Computed properties of ScNbN2O (Cmmm)

ScNbN2O was built from AlNbN2O (Cm; itself made from Si2N2O by substitution) by replacing Al by Sc.

Method
Structure relaxed by PBE in the program VASP. Relaxed separately: the machine-learned potential MACE-MPA-0 and MS2 (VASP).

Computing times, on virtual CPUs of a shared server
Method | k-points | One run
PBE (VASP) | 5×5×4 | 2.8 min on 1 CPU
MS2 (VASP) | 5×5×4 | 2.4 min on 4 CPUs
MACE-MPA-0 | n/a | under 1 s on 1 CPU
One run is the wall time to compute the 10-atom cell from scratch, at fixed geometry with those k-points, plus any analysis of its bands, orbitals and charges, which differs between methods.

Structure
data_ScNbN2O
_symmetry_space_group_name_H-M 'Cmmm'
_symmetry_Int_Tables_number 65
_cell_length_a 5.509
_cell_length_b 10.636
_cell_length_c 5.634
_cell_angle_alpha 90
_cell_angle_beta 90
_cell_angle_gamma 90
loop_
_atom_site_label
_atom_site_fract_x
_atom_site_fract_y
_atom_site_fract_z
N1 0.25 0.25 0.2667
O1 0 0.5 0
O2 0 0 0.5
Sc1 0 0.3239 0
Nb1 0 0.1819 0.5

Sc has 4 N at 2.18 and 1 O at 1.87 Å; Nb has 4 N at 2.04 and 1 O at 1.93 Å.

Properties
Property | PBE | MACE-MPA-0 | MS2
Band gap (eV) | 1.19 | n/a | 1.34
Formation energy (eV/atom) | −1.832 | −1.850 | −1.764
Volume per atom (Å³) | 16.51 | 16.57 | 16.60
Mean static permittivity | 34.2 | n/a | n/a
Bulk modulus (GPa) | 145 | 147 | n/a
Harmonic-mean electron mass (m_e) | 0.439 | n/a | 0.452
Mean electronic permittivity | 6.53 | n/a | n/a
Shear modulus (GPa) | 34 | 39 | n/a
Debye temperature from elasticity (K) | 402 | 431 | n/a
Highest TO phonon at Γ (cm⁻¹) | 829 | 755 | n/a

In PBE the gap is indirect; the valence edge is mainly N p; the conduction edge is mainly Nb d and Sc d.

Stability
At 0 K, PBE finds no imaginary vibration at the zone centre, though MACE-MPA-0 finds it unstable, with imaginary vibration at the zone centre (down to 72i cm⁻¹).